Relaxed structures: InGaAl2Sb4

In InGaAl2Sb4, one In atom in 5 was replaced by Cd or Pb. All runs used one cell of 40 atoms, in which the atoms and the lattice relaxed.

Cd substituting for In in InGaAl2Sb4 (I-4), 1 in 5, relaxed in r2SCAN:
{"group": "I-4", "cell": {"a": 13.979, "c": 12.499}, "sites": [["Al", "2b", 0, 0, 0.5], ["Al", "2d", 0, 0.5, 0.75], ["Al", "8g", 0.099, 0.7008, 0.9984], ["Al", "8g", 0.1013, 0.1988, 0.2499], ["Cd", "2a", 0, 0, 0], ["Ga", "2c", 0, 0.5, 0.25], ["Ga", "8g", 0.0982, 0.2001, 0.7508], ["In", "8g", 0.1008, 0.7004, 0.4998], ["Sb", "8g", 0.0439, 0.348, 0.1297], ["Sb", "8g", 0.0485, 0.8565, 0.3701], ["Sb", "8g", 0.0511, 0.8452, 0.8716], ["Sb", "8g", 0.0558, 0.3514, 0.6288], ["Sb", "8g", 0.2423, 0.7491, 0.1291]]}

Cd substituting for In in InGaAl2Sb4 (I-4), 1 in 5, relaxed in PBEsol:
{"group": "I-4", "cell": {"a": 13.918, "c": 12.445}, "sites": [["Al", "2b", 0, 0, 0.5], ["Al", "2d", 0, 0.5, 0.75], ["Al", "8g", 0.0989, 0.7008, 0.9982], ["Al", "8g", 0.1014, 0.1987, 0.2499], ["Cd", "2a", 0, 0, 0], ["Ga", "2c", 0, 0.5, 0.25], ["Ga", "8g", 0.0981, 0.2001, 0.7508], ["In", "8g", 0.1009, 0.7004, 0.4998], ["Sb", "8g", 0.044, 0.3481, 0.1298], ["Sb", "8g", 0.0487, 0.8564, 0.37], ["Sb", "8g", 0.0508, 0.846, 0.8721], ["Sb", "8g", 0.0556, 0.3511, 0.6288], ["Sb", "8g", 0.2423, 0.7492, 0.1291]]}

Cd substituting for In in InGaAl2Sb4 (I-4), 1 in 5, relaxed in r2SCAN+rVV10:
{"group": "I-4", "cell": {"a": 13.922, "c": 12.449}, "sites": [["Al", "2b", 0, 0, 0.5], ["Al", "2d", 0, 0.5, 0.75], ["Al", "8g", 0.099, 0.7008, 0.9984], ["Al", "8g", 0.1013, 0.1988, 0.2499], ["Cd", "2a", 0, 0, 0], ["Ga", "2c", 0, 0.5, 0.25], ["Ga", "8g", 0.0982, 0.2002, 0.7508], ["In", "8g", 0.1008, 0.7004, 0.4998], ["Sb", "8g", 0.0439, 0.3481, 0.1298], ["Sb", "8g", 0.0487, 0.8565, 0.37], ["Sb", "8g", 0.051, 0.8453, 0.8717], ["Sb", "8g", 0.0557, 0.3512, 0.6289], ["Sb", "8g", 0.2423, 0.7492, 0.1291]]}

Pb substituting for In in InGaAl2Sb4 (I-4), 1 in 5, relaxed in r2SCAN:
{"group": "I-4", "cell": {"a": 14.028, "c": 12.579}, "sites": [["Al", "2b", 0, 0, 0.5], ["Al", "2d", 0, 0.5, 0.75], ["Al", "8g", 0.099, 0.6991, 0.0009], ["Al", "8g", 0.1005, 0.2015, 0.2521], ["Ga", "2c", 0, 0.5, 0.25], ["Ga", "8g", 0.1013, 0.2009, 0.7477], ["In", "8g", 0.1003, 0.7003, 0.5003], ["Pb", "2a", 0, 0, 0], ["Sb", "8g", 0.0445, 0.3485, 0.1301], ["Sb", "8g", 0.0483, 0.8565, 0.371], ["Sb", "8g", 0.0535, 0.8368, 0.8638], ["Sb", "8g", 0.0563, 0.3524, 0.6284], ["Sb", "8g", 0.2425, 0.7491, 0.1287]]}

Pb substituting for In in InGaAl2Sb4 (I-4), 1 in 5, relaxed in PBEsol:
{"group": "I-4", "cell": {"a": 13.968, "c": 12.537}, "sites": [["Al", "2b", 0, 0, 0.5], ["Al", "2d", 0, 0.5, 0.75], ["Al", "8g", 0.0992, 0.6992, 0.0013], ["Al", "8g", 0.1001, 0.2017, 0.2519], ["Ga", "2c", 0, 0.5, 0.25], ["Ga", "8g", 0.1015, 0.2008, 0.7477], ["In", "8g", 0.0999, 0.7001, 0.5004], ["Pb", "2a", 0, 0, 0], ["Sb", "8g", 0.0446, 0.3489, 0.13], ["Sb", "8g", 0.0485, 0.8563, 0.371], ["Sb", "8g", 0.0533, 0.8371, 0.8639], ["Sb", "8g", 0.0566, 0.3522, 0.6287], ["Sb", "8g", 0.2431, 0.7493, 0.1289]]}

Pb substituting for In in InGaAl2Sb4 (I-4), 1 in 5, relaxed in r2SCAN+rVV10:
{"group": "I-4", "cell": {"a": 13.967, "c": 12.526}, "sites": [["Al", "2b", 0, 0, 0.5], ["Al", "2d", 0, 0.5, 0.75], ["Al", "8g", 0.0988, 0.6991, 0.001], ["Al", "8g", 0.1004, 0.2014, 0.2521], ["Ga", "2c", 0, 0.5, 0.25], ["Ga", "8g", 0.1014, 0.201, 0.7476], ["In", "8g", 0.1003, 0.7003, 0.5003], ["Pb", "2a", 0, 0, 0], ["Sb", "8g", 0.0446, 0.3487, 0.1301], ["Sb", "8g", 0.0485, 0.8565, 0.3709], ["Sb", "8g", 0.0534, 0.8367, 0.8637], ["Sb", "8g", 0.0564, 0.3523, 0.6284], ["Sb", "8g", 0.2425, 0.7492, 0.1287]]}
